Relaxed structures: NbRh3

In NbRh3, every Nb atom was replaced by V, Mo or Ta. Each began in the structure of NbRh3, and the atoms and the lattice relaxed within its symmetry.

MoRh3 (Pm-3m), relaxed in PBEsol:
{"group": "Pm-3m", "cell": {"a": 3.81}, "sites": [["Mo", "1a", 0, 0, 0], ["Rh", "3c", 0, 0.5, 0.5]]}

MoRh3 (Pm-3m), held on the lattice of NbRh3, relaxed in PBEsol:
{"group": "Pm-3m", "cell": {"a": 3.845}, "sites": [["Mo", "1a", 0, 0, 0], ["Rh", "3c", 0, 0.5, 0.5]]}
